BaSb2O6 (C2/m)

BaSb2O6 was modelled from BaNb2O6 (C2/m) by replacing Nb by Sb.

Method
We optimised the atoms and lattice with plane-wave r2SCAN in our DFT code, keeping the symmetry. We then ran G0W0@PBEsol (VASP) on the result. For comparison we relaxed it with PBEsol (our DFT code).

Computing times, on virtual CPUs of a shared AMD EPYC server
Method | k-points | One run
r2SCAN (our DFT code) | 7×7×4 | 68 s on 1 CPU
PBEsol (our DFT code) | 7×7×4 | 54 s on 1 CPU
r2SCAN+D3(BJ) (our DFT code) | 7×7×4 | 46 s on 1 CPU
HISS (our DFT code) | 4×4×2 | 51 s on 1 CPU
HSE06 (VASP) | 4×4×2 | not given
G0W0@PBEsol (VASP) | 4×4×2 | not given
evGW0@r2SCAN (VASP) | 4×4×2 | not given
G0W0+BSE (VASP) | 6×6×3 | not given
One run is the wall time to compute the 9-atom cell from scratch, at fixed geometry with those k-points, plus any analysis of its bands, orbitals and charges, which differs between methods. Semilocal runs correct the energies, forces and stresses of HISS (our DFT code) and HSE06 (VASP) for a coarse k-mesh, and a single run's time leaves them out. The time of a method with +BSE in its name includes its semilocal bands and screening, but not the run whose gap it borrows.

The G0W0@PBEsol gap is rough, as its basis and k-mesh aren't fully converged. Spin-orbit coupling is left out of the properties listed below, though the crystal holds Sb.

Properties
Property | r2SCAN | G0W0@PBEsol | PBEsol
Band gap (eV) | 2.58 | 3.94 | 1.88
Formation energy (eV/atom) | −1.925 | n/a | −1.808
Volume per atom (Å³) | 16.14 | n/a | 16.16
Mean static permittivity | 10.3 | n/a | 11.2
Bulk modulus (GPa) | n/a | n/a | 81

In r2SCAN the gap is indirect; the valence edge is mainly O p; the conduction edge is mainly Sb s, O p and Ba s. The self-consistent evGW0@r2SCAN in the program VASP gives a band gap of 4.44 eV. Excitons were added by the Bethe-Salpeter equation (G0W0+BSE, in VASP), on r2SCAN bands moved rigidly to the gap of G0W0@PBEsol. In tests, such excitons' binding energies lay 10 to 90% above those of published calculations. The ions are held still. In a polar crystal their screening weakens the real binding, at times severalfold if it is well under 1 eV. The equation's k-mesh and limited bands can put its refractive index 5% off, or 10% near the absorption edge. Too narrow a borrowed gap puts the excitons too low by as much, and an index too high. In G0W0+BSE, the lowest direct exciton's binding energy is 0.75 eV, the lowest bright exciton's energy is 3.47 eV and the mean refractive index at 589 nm is 1.93. The binding energy counts from the smallest direct gap, and that exciton is bright.

Experiment
A sample of this composition has been made, with a cell that fits P-31m (quoted by Claes et al., 2026).

Stability
At 0 K, r2SCAN finds no imaginary vibration at the zone centre, though the machine-learned potential MACE-MPA-0+D3(BJ) finds a vibration that is very soft or unstable.

Structure
data_BaSb2O6
_symmetry_space_group_name_H-M 'C2/m'
_symmetry_Int_Tables_number 12
_cell_length_a 10.014
_cell_length_b 4.032
_cell_length_c 7.98
_cell_angle_alpha 90
_cell_angle_beta 115.61
_cell_angle_gamma 90
loop_
_atom_site_label
_atom_site_fract_x
_atom_site_fract_y
_atom_site_fract_z
O1 0.0021 0 0.6583
O2 0.3018 0 0.4489
O3 0.6844 0 0.1638
Sb1 0.1704 0 0.5915
Ba1 0 0 0